Monoclinic YGa2AlN4 from first principles

This crystal was derived from InGa2AlN4 (Cm; itself made from AlN by substitution) by replacing In by Y.

Method
The geometry is from PBE (VASP, 520 eV cutoff) under symmetry constraints. Single-point runs followed with the hybrid HSE06@PBE (GPAW). Values from the machine-learned potential PET-MAD-S 1.6 follow a separate relaxation.

Computing times, on virtual CPUs of a shared server
Method | k-points | One run
PBE (VASP) | 8×5×8 | not given
MS2 (GPAW) | 8×5×8 | 10 min on 8 CPUs
HSE06@PBE (GPAW) | 5×3×5 | 7.6 min on 4 CPUs
PET-MAD-S 1.6 | n/a | under 1 s on 1 CPU
One run is the wall time to compute the 8-atom cell from scratch, at fixed geometry with those k-points, plus any analysis of its bands, orbitals and charges, which differs between methods.

Properties
Property | Method and value
Band gap (eV) | PBE gives 1.65, HSE06@PBE gives 2.79
Formation energy (eV/atom) | PBE gives −0.809, PET-MAD-S 1.6 gives −1.022
Volume per atom (Å³) | PBE gives 13.06, PET-MAD-S 1.6 gives 12.73
Bulk modulus (GPa) | PET-MAD-S 1.6 gives 161
Harmonic-mean electron mass (m_e) | PBE gives 0.203

In PBE the gap is indirect; the valence edge is mainly N p; the conduction edge is mainly N s and Ga s.

Stability
At 0 K, PET-MAD-S 1.6 finds no imaginary vibration in a supercell of 16 atoms.

Structure
The crystal is monoclinic, Cm (No. 8), with a = 12.134 Å, b = 3.345 Å, c = 5.784 Å, β = 117.1°. Its sites are N 2a (0.9416, 0, 0.632), 2a (0.6924, 0, 0.022), 2a (0.4199, 0, 0.062), 2a (0.2040, 0, 0.543); Al 2a (0.2464, 0, 0.909); Ga 2a (0.7585, 0, 0.434), 2a (0.4993, 0, 0.837); Y 2a (0.9979, 0, 0.320). Y has 4 N at 2.15 to 2.23 Å; Al has 4 N at 1.88 to 2.01 Å; Ga has 4 N at 1.94 to 2.14 Å.